Relaxed structures: GeO2

The amount of Ta in GeO2 was varied, by putting it in place of one Ge atom in cells of 48, 24 and 12 atoms. In each cell the atoms and the lattice relaxed.

Ta substituting for Ge in GeO2 (Pbcn), 6.25% Ta, relaxed in r2SCAN:
{"group": "C2", "cell": {"a": 12.961, "b": 10.737, "c": 8.743, "beta": 132.0}, "sites": [["Ge", "2a", 0, 0.9513, 0], ["Ge", "2b", 0, 0.4534, 0.5], ["Ge", "2b", 0, 0.957, 0.5], ["Ge", "4c", 0.0001, 0.7072, 0.2561], ["Ge", "4c", 0.0004, 0.2034, 0.7489], ["Ge", "4c", 0.2446, 0.0462, 0.4878], ["Ge", "4c", 0.2472, 0.7944, 0.7461], ["Ge", "4c", 0.2481, 0.0476, 0.0036], ["Ge", "4c", 0.25, 0.2944, 0.7493], ["O", "4c", 0.0828, 0.0676, 0.2155], ["O", "4c", 0.0843, 0.8197, 0.6987], ["O", "4c", 0.0848, 0.5682, 0.7191], ["O", "4c", 0.085, 0.8167, 0.2017], ["O", "4c", 0.0853, 0.3178, 0.7004], ["O", "4c", 0.0862, 0.0688, 0.722], ["O", "4c", 0.087, 0.3156, 0.203], ["O", "4c", 0.0907, 0.57, 0.2345], ["O", "4c", 0.1609, 0.6786, 0.0278], ["O", "4c", 0.1643, 0.1809, 0.5281], ["O", "4c", 0.1646, 0.9307, 0.0506], ["O", "4c", 0.1648, 0.6817, 0.5335], ["O", "4c", 0.1653, 0.1835, 0.0307], ["O", "4c", 0.1657, 0.4313, 0.5504], ["O", "4c", 0.1657, 0.933, 0.551], ["O", "4c", 0.1688, 0.4299, 0.0488], ["Ta", "2a", 0, 0.464, 0]]}

Ta substituting for Ge in GeO2 (Pbcn), 6.25% Ta, relaxed in PBEsol:
{"group": "C2", "cell": {"a": 13.005, "b": 10.771, "c": 8.776, "beta": 131.99}, "sites": [["Ge", "2a", 0, 0.9515, 0], ["Ge", "2b", 0, 0.4536, 0.5], ["Ge", "2b", 0, 0.9573, 0.5], ["Ge", "4c", 0, 0.7076, 0.7438], ["Ge", "4c", 0.0003, 0.2039, 0.7492], ["Ge", "4c", 0.2445, 0.0459, 0.4876], ["Ge", "4c", 0.2474, 0.7941, 0.746], ["Ge", "4c", 0.2483, 0.0474, 0.0037], ["Ge", "4c", 0.2499, 0.294, 0.7492], ["O", "4c", 0.083, 0.0684, 0.2151], ["O", "4c", 0.0848, 0.8206, 0.6994], ["O", "4c", 0.0851, 0.569, 0.7191], ["O", "4c", 0.0853, 0.8173, 0.2023], ["O", "4c", 0.0856, 0.3185, 0.7012], ["O", "4c", 0.0867, 0.0694, 0.7223], ["O", "4c", 0.0867, 0.3169, 0.2027], ["O", "4c", 0.0906, 0.5699, 0.2344], ["O", "4c", 0.1601, 0.6773, 0.028], ["O", "4c", 0.1639, 0.1801, 0.528], ["O", "4c", 0.1645, 0.681, 0.5334], ["O", "4c", 0.1645, 0.9298, 0.05], ["O", "4c", 0.1652, 0.1831, 0.0307], ["O", "4c", 0.1654, 0.4305, 0.5497], ["O", "4c", 0.1655, 0.9324, 0.5505], ["O", "4c", 0.1676, 0.4294, 0.0482], ["Ta", "2a", 0, 0.4651, 0]]}

Ta substituting for Ge in GeO2 (Pbcn), 12.5% Ta, relaxed in r2SCAN:
24
Lattice="-4.3829 0 -4.8343 4.4352 0 -4.8815 4.4091 -5.3916 -0.0236" pbc="T T T"
Ge 0.042 -0.882 -8.563
Ge 2.25 -3.531 -8.513
O 3.402 -4.804 -7.74
O 3.266 -2.112 -7.652
O 1.232 -3.314 -6.898
O 1.049 -0.641 -6.949
Ta 4.442 -4.468 -6.096
Ge 2.178 -1.827 -6.087
O 3.413 -0.626 -5.296
O -1.167 -3.314 -5.246
O 3.181 -3.28 -5.224
O -0.983 -0.641 -5.196
O 1.029 -4.773 -4.465
O 5.482 -4.804 -4.452
O 1.189 -2.067 -4.465
O 5.618 -2.112 -4.539
Ge 2.224 -3.519 -3.655
Ge 0.023 -0.882 -3.581
O 3.419 -4.773 -2.845
O 3.259 -2.067 -2.845
O 1.267 -3.28 -2.086
O 1.035 -0.626 -2.015
Ge 4.416 -4.532 -1.238
Ge 2.27 -1.827 -1.224

Ta substituting for Ge in GeO2 (Pbcn), 12.5% Ta, relaxed in PBEsol:
24
Lattice="-4.4018 0 -4.849 4.4553 0 -4.8971 4.4286 -5.4105 -0.0241" pbc="T T T"
Ge 0.045 -0.89 -8.591
Ge 2.261 -3.546 -8.54
O 3.421 -4.826 -7.749
O 3.284 -2.127 -7.672
O 1.049 -0.63 -6.969
O 1.235 -3.318 -6.927
Ta 4.462 -4.475 -6.115
Ge 2.185 -1.827 -6.107
O -1.168 -3.318 -5.256
O 3.425 -0.62 -5.309
O 3.202 -3.293 -5.247
O -0.982 -0.63 -5.213
O 5.64 -2.127 -4.559
O 1.037 -4.797 -4.48
O 5.503 -4.826 -4.481
O 1.192 -2.084 -4.482
Ge 2.234 -3.536 -3.667
Ge 0.022 -0.89 -3.592
O 3.432 -4.797 -2.853
O 3.277 -2.084 -2.852
O 1.267 -3.293 -2.087
O 1.044 -0.62 -2.025
Ge 4.435 -4.546 -1.242
Ge 2.284 -1.827 -1.226

Ta substituting for Ge in GeO2 (Pbcn), 25% Ta, relaxed in r2SCAN:
12
Lattice="-4.4783 0 0.0405 0.0445 0 -4.9405 0 -5.4435 0" pbc="T T T"
O -3.385 -4.82 -4.462
O -3.236 -2.11 -4.548
Ge -2.206 -3.538 -3.685
Ge 0.033 -0.921 -3.705
O -1.026 -4.82 -2.908
O -1.175 -2.11 -2.822
O -3.186 -3.329 -2.076
O -3.431 -0.659 -2.044
Ta 0.011 -4.527 -1.235
Ge -2.228 -1.838 -1.215
O -1.271 -3.329 -0.353
O -1.025 -0.659 -0.386

Ta substituting for Ge in GeO2 (Pbcn), 25% Ta, relaxed in PBEsol:
12
Lattice="-4.502 0 0.0334 0.0369 0 -4.95 0 -5.464 0" pbc="T T T"
O -3.264 -2.127 -4.56
O -3.414 -4.852 -4.496
Ge -2.223 -3.555 -3.696
Ge 0.028 -0.928 -3.713
O -1.032 -4.852 -2.896
O -1.183 -2.127 -2.831
O -3.216 -3.341 -2.075
O -3.456 -0.648 -2.059
Ta 0.009 -4.537 -1.238
Ge -2.242 -1.83 -1.221
O -1.267 -3.341 -0.367
O -1.027 -0.648 -0.383
